Pd2PtNiGe2 (P-6m2)

The starting structure is that of Ni2Ge (P6_3/mmc), with 1/2 of the Ni replaced by Pd and 1/4 of the Ni replaced by Pt in one ordered arrangement.

Method
Structure relaxed by PBEsol in the program GPAW. Relaxed separately: the machine-learned potential PET-OMat-S.

Computing times, on virtual CPUs of a shared server
Method | k-points | One run
PBEsol (GPAW) | 10×10×7 | 3.2 min on 2 CPUs
r2SCAN (GPAW) | 10×10×7 | 5.4 min on 4 CPUs
PET-OMat-S | n/a | under 1 s on 1 CPU
One run is the wall time to compute the 6-atom cell from scratch, at fixed geometry with those k-points, plus any analysis of its bands, orbitals and charges, which differs between methods.

A machine-learned potential finds that this structure, once disturbed, distorts and gains at least 111 meV per atom. The density of states is a broadened average over interpolated bands, and can be 20% or more from the value at the Fermi level itself. The properties listed below are for a state with no moment on Ni.

Structure
The crystal is hexagonal, P-6m2 (No. 187), with a = 4.162 Å, c = 5.654 Å. Its sites are Ni 1e (2/3, 1/3, 0); Ge 1f (2/3, 1/3, 1/2), 1c (1/3, 2/3, 0); Pd 2g (0, 0, 0.240); Pt 1d (1/3, 2/3, 1/2).

Stability
At 0 K, PET-OMat-S finds it unstable, with imaginary vibration at the zone centre (down to 93i cm⁻¹).

Properties
Property | PBEsol | PET-OMat-S
Formation energy (eV/atom) | −0.376 | −0.350
Volume per atom (Å³) | 14.14 | 14.75
Bulk modulus (GPa) | n/a | 161
Density of states at E_F (states/eV per atom) | 0.52 | n/a

It has no band gap in PBEsol, and the states at the Fermi level are mainly Pd d and Ni d.